Relaxed structures from a DFT study of Hf on C's site in C (Fd-3m)

They can include metastable forms and reference structures, such as a clean host or a free molecule. Learned potentials proposed many of the starting structures, and made any amorphous part.

A periodic cell (C127Hf, charge +2), relaxed in r2SCAN:
128
Lattice="7.1195 -7.1195 0 7.1195 0 7.1195 0 -7.1195 7.1195" pbc="T T T"
C 3.118 -2.229 1.328
C 4.847 -3.954 1.357
C 1.424 -0.52 1.404
C 6.475 -5.455 1.685
C 7.58 -8.472 2.239
C 3.985 -4.883 2.236
C 2.221 -3.115 2.222
C 5.776 -6.648 2.285
C 6.69 -7.563 3.134
C 8.47 -5.778 3.136
C 3.102 -4.001 3.116
C 1.331 -2.237 3.124
C 4.88 -2.217 3.105
C 3.116 -0.44 3.115
C 4.859 -5.762 3.156
C 6.659 -3.952 3.166
C 7.568 -10.236 4.004
C 5.791 -8.456 4.01
C 9.34 -8.454 4.001
C 4.009 -6.679 4.006
C 7.573 -6.67 4.016
C 2.227 -4.897 4
C 5.779 -4.886 4.03
C 3.999 -3.115 4.002
C 6.658 -2.278 4.84
C 4.846 -0.47 4.841
C 6.684 -9.346 4.898
C 4.904 -7.566 4.897
C 8.46 -7.565 4.898
C 3.138 -5.79 4.873
C 6.68 -5.784 4.903
C 10.242 -5.789 4.897
C 1.338 -3.993 4.88
C 4.885 -4.012 4.899
C 8.466 -4.011 4.898
C 3.101 -2.229 4.888
C 7.597 -11.999 5.77
C 5.79 -10.233 5.787
C 9.346 -10.232 5.785
C 4.016 -8.457 5.784
C 7.569 -8.453 5.787
C 11.104 -8.469 5.77
C 2.275 -6.672 5.758
C 5.79 -6.676 5.787
C 9.348 -6.676 5.785
C 4.011 -4.898 5.786
C 7.571 -4.899 5.786
C 5.778 -3.143 5.773
C 6.468 -0.803 6.344
C 1.535 -5.672 6.57
C 4.858 -2.271 6.65
C 6.689 -11.105 6.692
C 4.902 -9.343 6.676
C 8.461 -9.34 6.675
C 3.132 -7.569 6.671
C 6.681 -7.565 6.675
C 10.231 -7.57 6.671
C 4.902 -5.787 6.674
C 8.461 -5.788 6.675
C 12.002 -5.801 6.688
C 3.14 -3.984 6.678
C 6.679 -4.016 6.672
C 10.242 -4.01 6.676
C 8.47 -2.249 6.666
Hf 7.169 -13.694 7.454
C 12.892 -8.52 7.535
C 9.397 -11.983 7.562
C 5.748 -11.938 7.615
C 3.995 -10.222 7.562
C 7.576 -10.221 7.573
C 11.129 -10.237 7.566
C 2.242 -8.466 7.562
C 5.789 -8.451 7.564
C 9.35 -8.454 7.564
C 4.014 -6.675 7.563
C 7.57 -6.676 7.564
C 11.119 -6.678 7.565
C 5.79 -4.9 7.564
C 9.348 -4.898 7.563
C 7.573 -3.129 7.558
C 12.018 -7.555 8.441
C 6.689 -2.248 8.45
C 8.474 -11.1 8.461
C 6.678 -9.334 8.457
C 10.248 -9.339 8.451
C 4.899 -7.564 8.451
C 8.461 -7.564 8.452
C 3.133 -5.782 8.456
C 6.681 -5.788 8.452
C 10.232 -5.784 8.457
C 4.904 -4.009 8.453
C 8.46 -4.011 8.453
C 11.135 -12.015 9.345
C 9.363 -10.225 9.347
C 12.91 -10.243 9.344
C 7.571 -8.453 9.34
C 11.14 -8.456 9.344
C 3.999 -8.449 9.335
C 5.789 -6.676 9.339
C 9.35 -6.677 9.342
C 7.569 -4.9 9.341
C 9.359 -13.794 9.351
C 7.599 -11.94 9.421
C 5.774 -10.206 9.353
C 10.25 -11.124 10.236
C 8.468 -9.34 10.229
C 12.03 -9.346 10.234
C 6.678 -7.569 10.222
C 10.248 -7.564 10.227
C 4.901 -5.789 10.231
C 8.461 -5.788 10.228
C 6.684 -4.011 10.233
C 11.114 -13.795 11.109
C 9.36 -12.012 11.132
C 12.909 -12.019 11.122
C 7.586 -10.235 11.123
C 11.137 -10.237 11.124
C 5.774 -8.466 11.093
C 9.363 -8.459 11.114
C 7.576 -6.686 11.11
C 12.029 -11.129 12.017
C 10.249 -9.348 12.013
C 8.472 -7.572 11.99
C 6.689 -5.805 11.994
C 12.866 -13.849 12.825
C 7.598 -8.534 12.829
C 11.134 -12.016 12.903
C 9.36 -10.245 12.9

A periodic cell (C127Hf, charge -2, atomic moments summing to 1.2 μB), relaxed in r2SCAN:
128
Lattice="7.1195 -7.1195 0 7.1195 0 7.1195 0 -7.1195 7.1195" pbc="T T T"
C 4.867 -3.973 1.324
C 3.147 -2.254 1.325
C 6.472 -5.582 1.539
C 1.545 -0.652 1.544
C 3.994 -4.891 2.227
C 2.227 -3.126 2.225
C 7.598 -8.5 2.269
C 5.742 -6.645 2.263
C 6.682 -7.559 3.113
C 4.866 -5.794 3.145
C 8.451 -5.79 3.115
C 3.115 -4.007 3.112
C 6.688 -3.975 3.143
C 1.328 -2.255 3.143
C 4.899 -2.223 3.111
C 3.148 -0.436 3.143
C 7.568 -10.234 4.002
C 5.783 -8.454 4.003
C 9.346 -8.456 4.013
C 4.004 -6.67 4.002
C 7.563 -6.675 4.001
C 2.226 -4.893 3.992
C 5.781 -4.893 4.012
C 4.006 -3.116 4.003
C 6.674 -9.344 4.893
C 4.895 -7.567 4.891
C 8.455 -7.564 4.895
C 3.147 -5.795 4.862
C 6.677 -5.785 4.894
C 10.235 -5.783 4.892
C 1.326 -3.975 4.861
C 4.9 -4.008 4.894
C 8.457 -4.005 4.891
C 6.688 -2.255 4.862
C 3.115 -2.223 4.893
C 4.866 -0.436 4.859
C 7.597 -11.97 5.737
C 2.265 -6.644 5.738
C 5.783 -10.233 5.784
C 9.346 -10.225 5.779
C 4.004 -8.454 5.782
C 7.563 -8.454 5.784
C 11.114 -8.459 5.778
C 5.784 -6.675 5.783
C 9.344 -6.674 5.784
C 4.014 -4.893 5.779
C 7.564 -4.895 5.783
C 5.781 -3.124 5.779
C 1.544 -5.579 6.462
C 6.471 -0.648 6.465
C 6.683 -11.125 6.678
C 4.894 -9.345 6.671
C 8.456 -9.344 6.672
C 3.116 -7.559 6.678
C 6.674 -7.565 6.672
C 10.234 -7.565 6.673
C 4.897 -5.785 6.672
C 8.455 -5.784 6.672
C 12.016 -5.792 6.679
C 3.146 -3.976 6.682
C 6.676 -4.006 6.673
C 10.235 -4.004 6.671
C 4.867 -2.256 6.681
C 8.451 -2.225 6.678
C 9.382 -11.974 7.532
C 12.863 -8.492 7.532
Hf 7.569 -13.792 7.561
C 5.744 -11.976 7.592
C 4.003 -10.235 7.567
C 7.563 -10.236 7.562
C 11.123 -10.234 7.558
C 2.263 -8.495 7.594
C 5.784 -8.455 7.562
C 9.343 -8.455 7.563
C 4.001 -6.675 7.562
C 7.563 -6.675 7.562
C 11.124 -6.675 7.562
C 5.783 -4.895 7.562
C 9.343 -4.895 7.561
C 7.564 -3.114 7.562
C 8.451 -11.124 8.446
C 12.016 -7.557 8.445
C 3.116 -5.791 8.446
C 6.683 -2.225 8.446
C 6.676 -9.343 8.452
C 10.236 -9.346 8.453
C 4.897 -7.565 8.452
C 8.455 -7.566 8.452
C 6.674 -5.785 8.452
C 10.234 -5.785 8.452
C 4.894 -4.004 8.454
C 8.455 -4.007 8.452
C 11.123 -12.016 9.341
C 5.781 -10.225 9.345
C 9.339 -10.235 9.341
C 12.903 -10.235 9.34
C 4.015 -8.456 9.345
C 7.564 -8.454 9.341
C 11.121 -8.453 9.339
C 5.784 -6.675 9.342
C 9.343 -6.676 9.34
C 7.563 -4.896 9.34
C 9.385 -13.825 9.387
C 7.537 -11.975 9.382
C 10.235 -11.125 10.231
C 8.457 -9.345 10.233
C 12.015 -9.343 10.23
C 6.677 -7.565 10.23
C 10.236 -7.565 10.232
C 4.895 -5.783 10.233
C 8.456 -5.785 10.229
C 6.674 -4.006 10.231
C 11.123 -13.798 11.122
C 9.341 -12.015 11.121
C 12.902 -12.015 11.121
C 7.561 -10.235 11.122
C 11.123 -10.234 11.122
C 5.781 -8.457 11.112
C 9.341 -8.454 11.122
C 7.564 -6.675 11.123
C 12.014 -11.126 12.013
C 10.234 -9.344 12.013
C 8.452 -7.56 12.009
C 6.683 -5.79 12.01
C 12.861 -13.823 12.861
C 11.121 -12.016 12.904
C 9.339 -10.235 12.903
C 7.537 -8.494 12.862

A periodic cell (C127Hf, charge -1, atomic moments summing to 0.7 μB), relaxed in r2SCAN:
128
Lattice="7.1195 -7.1195 0 7.1195 0 7.1195 0 -7.1195 7.1195" pbc="T T T"
C 4.857 -3.967 1.328
C 3.147 -2.251 1.325
C 1.548 -0.626 1.512
C 6.454 -5.552 1.558
C 7.595 -8.486 2.249
C 3.988 -4.889 2.227
C 2.227 -3.123 2.224
C 5.734 -6.642 2.265
C 6.683 -7.555 3.11
C 4.86 -5.791 3.144
C 8.454 -5.789 3.111
C 3.112 -4.006 3.113
C 6.685 -3.973 3.142
C 1.33 -2.248 3.133
C 4.897 -2.222 3.111
C 3.147 -0.437 3.137
C 7.567 -10.234 4.002
C 5.786 -8.453 4.001
C 9.346 -8.456 4.008
C 4.003 -6.671 4.004
C 7.565 -6.673 4
C 2.227 -4.894 3.997
C 5.78 -4.892 4.012
C 4.003 -3.115 4.002
C 6.676 -9.344 4.891
C 4.899 -7.565 4.891
C 8.456 -7.565 4.892
C 3.147 -5.794 4.868
C 6.677 -5.784 4.893
C 10.235 -5.785 4.892
C 1.329 -3.982 4.871
C 4.898 -4.008 4.894
C 8.457 -4.006 4.892
C 6.684 -2.258 4.863
C 3.112 -2.225 4.892
C 4.86 -0.439 4.861
C 2.275 -6.65 5.748
C 7.596 -11.982 5.755
C 5.786 -10.233 5.784
C 9.347 -10.227 5.781
C 4.011 -8.454 5.783
C 7.564 -8.454 5.782
C 11.108 -8.461 5.778
C 5.788 -6.675 5.782
C 9.341 -6.674 5.782
C 4.017 -4.893 5.78
C 7.565 -4.896 5.782
C 5.779 -3.129 5.778
C 6.451 -0.682 6.446
C 1.553 -5.6 6.491
C 6.681 -11.119 6.682
C 4.899 -9.344 6.672
C 8.456 -9.342 6.672
C 3.133 -7.565 6.673
C 6.678 -7.565 6.672
C 10.229 -7.566 6.671
C 4.903 -5.785 6.672
C 8.455 -5.785 6.671
C 12.004 -5.789 6.68
C 3.148 -3.978 6.68
C 6.677 -4.009 6.671
C 10.235 -4.004 6.673
C 4.857 -2.263 6.677
C 8.456 -2.23 6.676
C 9.397 -11.974 7.538
C 12.85 -8.509 7.528
Hf 7.497 -13.788 7.558
C 5.731 -11.961 7.597
C 4.002 -10.231 7.567
C 7.565 -10.231 7.564
C 11.121 -10.238 7.558
C 2.276 -8.494 7.587
C 5.788 -8.454 7.562
C 9.341 -8.454 7.563
C 4.016 -6.675 7.562
C 7.565 -6.675 7.562
C 11.115 -6.675 7.562
C 5.788 -4.896 7.562
C 9.341 -4.896 7.562
C 7.565 -3.119 7.561
C 8.456 -11.119 8.448
C 12.005 -7.56 8.445
C 6.681 -2.231 8.443
C 6.677 -9.341 8.454
C 10.235 -9.345 8.451
C 4.903 -7.565 8.453
C 8.455 -7.565 8.453
C 3.133 -5.785 8.452
C 6.678 -5.785 8.453
C 10.229 -5.784 8.454
C 4.899 -4.006 8.452
C 8.456 -4.008 8.453
C 11.131 -12.015 9.342
C 5.779 -10.221 9.346
C 9.345 -10.233 9.341
C 12.905 -10.236 9.34
C 4.016 -8.457 9.345
C 7.565 -8.454 9.343
C 11.123 -8.454 9.34
C 5.788 -6.674 9.343
C 9.342 -6.676 9.343
C 7.564 -4.896 9.343
C 9.393 -13.818 9.376
C 7.542 -11.97 9.382
C 10.237 -11.125 10.231
C 8.457 -9.344 10.233
C 12.018 -9.343 10.23
C 6.677 -7.566 10.231
C 10.235 -7.565 10.232
C 4.9 -5.785 10.234
C 8.456 -5.785 10.232
C 6.676 -4.006 10.233
C 11.122 -13.798 11.12
C 9.344 -12.015 11.122
C 12.905 -12.016 11.124
C 7.562 -10.235 11.122
C 11.126 -10.235 11.122
C 5.78 -8.458 11.112
C 9.344 -8.454 11.123
C 7.566 -6.677 11.124
C 12.018 -11.126 12.014
C 10.237 -9.344 12.013
C 8.453 -7.56 12.013
C 6.683 -5.796 12.015
C 12.853 -13.828 12.859
C 11.123 -12.015 12.904
C 9.345 -10.236 12.903
C 7.542 -8.5 12.862

A periodic cell (C127Hf, charge +1, atomic moments summing to 0.9 μB), relaxed in r2SCAN:
128
Lattice="7.1195 -7.1195 0 7.1195 0 7.1195 0 -7.1195 7.1195" pbc="T T T"
Hf 7.243 -6.857 0.631
C 4.861 -3.962 1.337
C 3.154 -2.256 1.325
C 1.598 -0.599 1.475
C 6.461 -5.448 1.602
C 7.619 -8.487 2.25
C 3.988 -4.884 2.229
C 2.235 -3.126 2.222
C 5.737 -6.618 2.288
C 6.694 -7.546 3.126
C 8.468 -5.782 3.123
C 3.109 -4.007 3.117
C 1.348 -2.248 3.133
C 4.895 -2.222 3.108
C 3.152 -0.441 3.139
C 4.854 -5.768 3.156
C 6.676 -3.958 3.157
C 7.571 -10.24 4.005
C 5.793 -8.45 3.998
C 9.354 -8.457 4.01
C 3.994 -6.673 4.014
C 7.577 -6.666 4.011
C 2.222 -4.899 4.005
C 5.779 -4.885 4.024
C 4.003 -3.118 4.003
C 6.677 -2.271 4.844
C 4.863 -0.452 4.849
C 6.685 -9.341 4.889
C 4.903 -7.562 4.89
C 8.464 -7.564 4.895
C 3.118 -5.794 4.892
C 6.68 -5.781 4.898
C 10.246 -5.785 4.892
C 1.331 -4.001 4.886
C 4.888 -4.012 4.898
C 8.466 -4.007 4.891
C 3.11 -2.232 4.891
C 7.574 -12.005 5.771
C 5.792 -10.227 5.777
C 9.342 -10.239 5.784
C 4.018 -8.454 5.777
C 7.571 -8.452 5.781
C 11.108 -8.463 5.769
C 2.235 -6.677 5.776
C 5.791 -6.674 5.782
C 9.35 -6.673 5.78
C 4.001 -4.902 5.787
C 7.572 -4.896 5.781
C 5.78 -3.138 5.77
C 6.472 -0.714 6.341
C 1.41 -5.722 6.609
C 6.682 -11.107 6.671
C 4.906 -9.342 6.668
C 8.46 -9.342 6.671
C 3.136 -7.57 6.668
C 6.683 -7.563 6.67
C 10.234 -7.566 6.666
C 4.902 -5.787 6.671
C 8.462 -5.785 6.67
C 12.019 -5.79 6.675
C 3.118 -4.006 6.679
C 6.68 -4.014 6.666
C 10.246 -4.008 6.669
C 4.855 -2.27 6.654
C 8.47 -2.241 6.665
C 12.859 -8.521 7.505
C 9.355 -12.01 7.561
C 5.753 -11.946 7.578
C 4.011 -10.233 7.559
C 7.571 -10.225 7.563
C 11.115 -10.248 7.558
C 2.295 -8.499 7.568
C 5.792 -8.451 7.558
C 9.348 -8.453 7.559
C 4.016 -6.676 7.56
C 7.571 -6.674 7.559
C 11.12 -6.669 7.555
C 5.791 -4.898 7.559
C 9.35 -4.896 7.557
C 7.577 -3.127 7.55
C 10.242 -9.342 8.446
C 4.906 -7.565 8.449
C 8.461 -7.563 8.448
C 12.003 -7.549 8.435
C 6.683 -5.785 8.448
C 4.904 -4.005 8.446
C 8.464 -4.011 8.449
C 6.694 -2.242 8.431
C 8.465 -11.108 8.456
C 6.681 -9.336 8.451
C 3.136 -5.784 8.454
C 10.233 -5.781 8.451
C 11.137 -12.011 9.339
C 5.782 -10.213 9.347
C 9.356 -10.226 9.34
C 12.912 -10.234 9.335
C 4.021 -8.457 9.341
C 7.571 -8.452 9.337
C 11.133 -8.453 9.338
C 5.792 -6.674 9.336
C 9.348 -6.675 9.338
C 7.571 -4.897 9.337
C 9.413 -13.805 9.379
C 7.575 -11.938 9.405
C 10.247 -11.121 10.228
C 8.465 -9.341 10.226
C 12.029 -9.339 10.224
C 6.681 -7.566 10.222
C 10.242 -7.562 10.227
C 4.905 -5.784 10.226
C 8.46 -5.786 10.227
C 6.686 -4.004 10.226
C 11.13 -13.794 11.117
C 9.358 -12.011 11.124
C 12.911 -12.013 11.112
C 7.577 -10.234 11.119
C 11.136 -10.232 11.116
C 5.783 -8.462 11.099
C 9.355 -8.456 11.111
C 7.571 -6.678 11.111
C 12.028 -11.122 12.006
C 10.248 -9.344 12.005
C 8.465 -7.572 11.993
C 6.683 -5.787 11.993
C 12.875 -13.814 12.832
C 7.576 -8.521 12.823
C 11.135 -12.013 12.897
C 9.359 -10.241 12.894

A periodic cell (C127Hf), relaxed in r2SCAN:
128
Lattice="7.1195 -7.1195 0 7.1195 0 7.1195 0 -7.1195 7.1195" pbc="T T T"
C 3.103 -2.227 1.344
C 4.847 -3.972 1.367
C 1.387 -0.503 1.406
C 6.461 -5.588 1.665
C 7.552 -8.459 2.244
C 2.207 -3.112 2.239
C 5.718 -6.662 2.322
C 3.975 -4.894 2.256
C 6.659 -7.568 3.149
C 8.444 -5.784 3.148
C 3.098 -4.001 3.129
C 1.313 -2.226 3.131
C 4.877 -2.223 3.129
C 3.103 -0.438 3.132
C 4.845 -5.797 3.178
C 6.67 -3.971 3.177
C 7.558 -10.227 4.013
C 5.775 -8.463 4.032
C 9.327 -8.452 4.017
C 3.994 -6.679 4.027
C 7.552 -6.678 4.032
C 2.224 -4.894 4.009
C 5.768 -4.895 4.043
C 3.99 -3.116 4.022
C 6.669 -9.351 4.918
C 4.889 -7.573 4.918
C 8.444 -7.568 4.916
C 3.146 -5.796 4.878
C 6.665 -5.789 4.922
C 10.226 -5.793 4.918
C 1.339 -3.975 4.881
C 4.886 -4.01 4.917
C 8.447 -4.013 4.919
C 6.67 -2.27 4.877
C 3.099 -2.224 4.907
C 4.848 -0.462 4.878
C 7.622 -11.97 5.755
C 5.779 -10.244 5.811
C 9.344 -10.222 5.8
C 4.002 -8.463 5.807
C 7.555 -8.459 5.807
C 11.095 -8.47 5.8
C 2.291 -6.661 5.754
C 5.777 -6.681 5.808
C 9.332 -6.681 5.807
C 4.011 -4.894 5.8
C 7.555 -4.902 5.808
C 5.768 -3.136 5.801
C 1.631 -5.597 6.503
C 6.462 -0.758 6.495
C 6.683 -11.117 6.713
C 4.889 -9.351 6.699
C 8.449 -9.344 6.695
C 3.121 -7.568 6.688
C 6.667 -7.57 6.697
C 10.218 -7.574 6.695
C 4.893 -5.789 6.695
C 8.445 -5.791 6.697
C 11.99 -5.807 6.713
C 3.147 -3.972 6.701
C 6.665 -4.016 6.695
C 10.226 -4.012 6.699
C 4.845 -2.272 6.703
C 8.445 -2.242 6.69
Hf 7.287 -13.545 7.332
C 5.721 -11.969 7.649
C 9.409 -11.967 7.567
C 3.981 -10.227 7.59
C 7.561 -10.232 7.593
C 11.114 -10.241 7.585
C 2.217 -8.459 7.583
C 5.776 -8.459 7.586
C 9.333 -8.46 7.588
C 12.838 -8.535 7.569
C 4.002 -6.678 7.584
C 7.555 -6.681 7.587
C 11.104 -6.688 7.593
C 5.777 -4.902 7.587
C 9.332 -4.901 7.587
C 7.552 -3.126 7.583
C 8.448 -11.125 8.476
C 10.225 -9.351 8.477
C 6.665 -9.344 8.48
C 4.887 -7.568 8.473
C 8.445 -7.571 8.476
C 11.998 -7.571 8.477
C 3.121 -5.783 8.474
C 6.667 -5.791 8.476
C 10.218 -5.79 8.479
C 4.889 -4.013 8.478
C 8.443 -4.01 8.473
C 6.659 -2.244 8.474
C 9.335 -13.797 9.364
C 7.539 -11.967 9.438
C 11.121 -12.021 9.369
C 5.767 -10.222 9.375
C 9.337 -10.239 9.369
C 12.895 -10.246 9.368
C 3.987 -8.453 9.358
C 7.556 -8.46 9.366
C 11.112 -8.464 9.369
C 5.776 -6.681 9.364
C 9.333 -6.682 9.365
C 7.555 -4.902 9.364
C 6.665 -7.574 10.25
C 8.449 -5.79 10.249
C 10.229 -11.133 10.259
C 8.447 -9.351 10.257
C 12.008 -9.354 10.259
C 10.226 -7.572 10.257
C 4.888 -5.793 10.257
C 6.669 -4.012 10.257
C 11.101 -13.803 11.133
C 12.898 -12.025 11.15
C 7.553 -10.241 11.147
C 11.117 -10.244 11.149
C 5.767 -8.469 11.128
C 9.337 -8.463 11.145
C 7.562 -6.688 11.137
C 9.336 -12.021 11.152
C 12.012 -11.137 12.043
C 10.229 -9.354 12.038
C 8.448 -7.57 12.03
C 6.683 -5.807 12.022
C 12.841 -13.863 12.874
C 11.117 -12.024 12.93
C 9.337 -10.246 12.927
C 7.54 -8.531 12.874

A periodic cell (C279Hf), relaxed in r2SCAN:
280
Lattice="0 -7.1195 10.6792 -7.1195 -10.6792 0 10.6792 0 -7.1195" pbc="T T T"
Hf 3.754 -9.983 -6.927
C 9.281 -1.42 -6.695
C 4.895 -7.55 -5.782
C 6.678 -5.777 -5.783
C 8.448 -4.011 -5.783
C 8.44 -0.448 -5.783
C 2.91 -9.14 -5.472
C 5.786 -6.668 -4.89
C 7.564 -4.894 -4.89
C 5.781 -3.116 -4.892
C 9.34 -3.121 -4.893
C 7.559 -1.339 -4.891
C 2.16 -10.214 -4.809
C 3.982 -8.389 -4.809
C 3.102 -11.12 -3.987
C 4.888 -9.33 -3.988
C 6.674 -7.561 -4.003
C 4.894 -5.774 -3.996
C 6.675 -4.002 -4.001
C 4.893 -2.226 -4.004
C 8.453 -2.225 -4.002
C 6.668 -0.446 -4
C 1.276 -9.345 -3.943
C 3.114 -7.504 -3.943
C 2.22 -12.014 -3.106
C 0.413 -10.232 -3.081
C 3.999 -10.227 -3.107
C 2.21 -8.439 -3.083
C 5.782 -8.448 -3.108
C 0.441 -6.668 -3.112
C 7.564 -6.673 -3.115
C 4 -6.64 -3.08
C 2.224 -4.888 -3.11
C 5.786 -4.889 -3.11
C 4.005 -3.113 -3.113
C 7.565 -3.114 -3.112
C 5.786 -1.338 -3.114
C 3.112 -12.905 -2.221
C -2.216 -11.124 -2.23
C 1.326 -11.124 -2.212
C 4.89 -11.117 -2.227
C -0.46 -9.341 -2.207
C 3.107 -9.338 -2.213
C 1.327 -7.554 -2.209
C 4.89 -7.554 -2.217
C -0.444 -5.78 -2.227
C 3.114 -5.765 -2.206
C 6.674 -5.783 -2.223
C 1.335 -4.008 -2.23
C 4.895 -4.001 -2.22
C 8.455 -4.005 -2.224
C 3.117 -2.224 -2.225
C 6.676 -2.226 -2.222
C 2.224 -13.796 -1.333
C 0.443 -12.016 -1.328
C 4.003 -12.007 -1.34
C -1.338 -10.231 -1.327
C 2.219 -10.232 -1.328
C 5.78 -10.23 -1.338
C 7.559 -8.455 -1.342
C -3.085 -8.439 -1.347
C 0.439 -8.449 -1.324
C 4 -8.449 -1.33
C -1.328 -6.665 -1.337
C 2.222 -6.665 -1.324
C 5.779 -6.672 -1.335
C 0.446 -4.893 -1.337
C 4.004 -4.885 -1.324
C 7.566 -4.895 -1.334
C 2.227 -3.118 -1.337
C 5.788 -3.115 -1.332
C 4.013 -1.335 -1.338
C 4.895 -12.891 -0.46
C -3.987 -11.119 -0.455
C 6.662 -7.565 -0.456
C 1.334 -2.238 -0.455
C 3.119 -14.684 -0.448
C 1.335 -12.907 -0.441
C -0.446 -11.123 -0.441
C 3.111 -11.123 -0.444
C -2.219 -9.337 -0.443
C 1.331 -9.341 -0.44
C 4.888 -9.342 -0.447
C -0.445 -7.557 -0.44
C 3.111 -7.56 -0.44
C -3.945 -7.505 -0.444
C -2.209 -5.766 -0.446
C 1.334 -5.779 -0.441
C 4.894 -5.781 -0.441
C 8.454 -5.79 -0.448
C -0.445 -4.007 -0.449
C 3.118 -4.001 -0.441
C 6.677 -4.007 -0.442
C 4.9 -2.225 -0.445
C 0.448 -13.798 0.449
C 4.011 -13.775 0.423
C -1.333 -12.014 0.446
C 2.223 -12.015 0.446
C 5.784 -12.007 0.436
C -3.107 -10.228 0.444
C 0.444 -10.232 0.448
C 4 -10.233 0.443
C 2.222 -8.451 0.448
C 5.776 -8.457 0.439
C -4.81 -8.39 0.425
C -1.331 -8.448 0.448
C 0.445 -6.669 0.448
C 4.002 -6.672 0.447
C 7.545 -6.683 0.425
C -3.082 -6.641 0.444
C -1.328 -4.888 0.444
C 2.225 -4.891 0.448
C 5.786 -4.895 0.447
C 9.349 -4.9 0.446
C 0.444 -3.119 0.442
C 4.011 -3.117 0.446
C 2.231 -1.337 0.442
C 1.341 -14.692 1.341
C -3.995 -12.909 1.326
C -0.443 -12.906 1.336
C 3.117 -12.902 1.333
C -2.222 -11.12 1.334
C 1.334 -11.124 1.335
C 4.888 -11.124 1.33
C 6.659 -9.353 1.326
C -3.989 -9.332 1.333
C -0.444 -9.341 1.337
C 3.111 -9.343 1.334
C -2.215 -7.554 1.337
C 1.334 -7.561 1.337
C 4.89 -7.565 1.333
C 8.413 -7.586 1.291
C -0.443 -5.78 1.337
C 3.114 -5.782 1.336
C 6.673 -5.79 1.332
C 10.253 -5.804 1.317
C 1.334 -4.004 1.335
C 4.897 -4.006 1.334
C -0.455 -2.24 1.332
C -5.724 -11.184 1.397
C 4.073 -15.521 2.169
C -1.335 -13.794 2.223
C 2.228 -13.798 2.227
C -6.679 -12.018 2.231
C -3.115 -12.008 2.221
C 0.445 -12.014 2.224
C 4.003 -12.013 2.223
C -4.891 -10.228 2.231
C -1.334 -10.231 2.224
C 2.223 -10.234 2.224
C 5.774 -10.241 2.22
C 0.446 -8.452 2.225
C 4.002 -8.455 2.223
C 7.537 -8.476 2.216
C -3.108 -8.447 2.226
C -1.33 -6.67 2.228
C 2.225 -6.673 2.225
C 5.781 -6.678 2.223
C 9.292 -6.744 2.17
C 0.446 -4.893 2.226
C 4.004 -4.893 2.223
C 7.567 -4.901 2.227
C 2.222 -3.112 2.222
C 1.319 -16.484 3.13
C -0.447 -14.684 3.115
C 3.131 -14.67 3.132
C -5.795 -12.911 3.123
C -2.227 -12.901 3.11
C 1.333 -12.902 3.117
C 4.896 -12.899 3.113
C -3.997 -11.111 3.121
C -0.446 -11.122 3.113
C 3.113 -11.124 3.113
C 6.656 -11.139 3.112
C 8.396 -9.405 3.115
C -2.222 -9.339 3.115
C 1.335 -9.343 3.113
C 4.889 -9.348 3.112
C -0.443 -7.562 3.115
C 3.114 -7.565 3.112
C 6.663 -7.573 3.111
C -2.225 -5.784 3.117
C 1.335 -5.783 3.114
C 4.893 -5.785 3.111
C -0.447 -4.007 3.117
C 3.113 -4.002 3.111
C -1.337 -15.574 4.001
C -3.116 -13.79 3.998
C 0.424 -13.776 4.007
C 4.01 -13.783 4.012
C -4.899 -12.007 4.001
C -1.341 -12.009 4
C 2.224 -12.012 4.004
C 5.778 -12.018 4.004
C 7.531 -10.267 4.002
C -3.112 -10.229 4.007
C 0.445 -10.233 4.001
C 4.003 -10.236 4.002
C -1.333 -8.452 4.003
C 2.226 -8.455 4.001
C 5.778 -8.46 4.003
C 0.447 -6.674 4.003
C 4.005 -6.675 4
C 7.553 -6.684 4.009
C -1.335 -4.896 4.006
C 2.225 -4.893 4.001
C 0.443 -3.119 4.009
C 2.171 -15.523 4.071
C -0.451 -16.463 4.895
C -2.225 -14.681 4.886
C 1.293 -14.642 4.913
C -4.007 -12.898 4.886
C -0.457 -12.895 4.888
C 3.112 -12.894 4.901
C -2.227 -11.12 4.889
C 1.333 -11.124 4.89
C 4.892 -11.124 4.896
C 6.664 -9.352 4.895
C -4.008 -9.34 4.893
C -0.445 -9.345 4.889
C 3.116 -9.346 4.89
C -2.227 -7.564 4.892
C 1.337 -7.565 4.889
C 4.894 -7.566 4.89
C -0.444 -5.785 4.893
C 3.118 -5.784 4.887
C 1.334 -4.005 4.893
C -3.108 -15.571 5.772
C 0.421 -15.567 5.802
C -4.893 -13.788 5.774
C -1.342 -13.789 5.78
C 2.218 -13.768 5.804
C -3.118 -12.01 5.778
C 0.439 -12.015 5.776
C 4.004 -12.008 5.789
C -1.337 -10.239 5.774
C 2.227 -10.235 5.779
C 0.447 -8.458 5.776
C 4.006 -8.458 5.78
C -1.334 -6.677 5.78
C 2.23 -6.676 5.776
C 5.788 -6.675 5.777
C 0.448 -4.897 5.781
C -2.209 -16.462 6.656
C -3.997 -14.677 6.657
C -0.455 -14.676 6.678
C -2.229 -12.901 6.666
C 1.329 -12.892 6.68
C -4.009 -11.12 6.667
C -0.447 -11.137 6.654
C 3.115 -11.12 6.677
C -2.231 -9.351 6.659
C 1.336 -9.35 6.663
C -0.446 -7.572 6.662
C 3.123 -7.565 6.663
C 1.343 -5.785 6.662
C -3.081 -17.351 7.531
C -4.873 -15.567 7.535
C 0.443 -10.265 7.531
C -1.341 -8.475 7.536
C 0.455 -6.684 7.549
C -1.335 -15.568 7.564
C -3.113 -13.788 7.556
C -1.338 -12.019 7.554
C -3.12 -10.237 7.556
C 2.23 -8.457 7.557
C -3.943 -16.464 8.395
C -2.215 -14.673 8.448
C -5.764 -14.643 8.41
C -4.001 -12.893 8.444
C -2.231 -11.133 8.443
C -0.443 -9.403 8.394
C 1.338 -7.567 8.439
C -4.808 -17.332 9.279
C -4.877 -13.77 9.336
C -3.115 -12.013 9.338
C -1.346 -10.262 9.329
C 0.426 -8.538 9.28
C -5.471 -16.258 10.027
C -0.65 -7.877 10.028
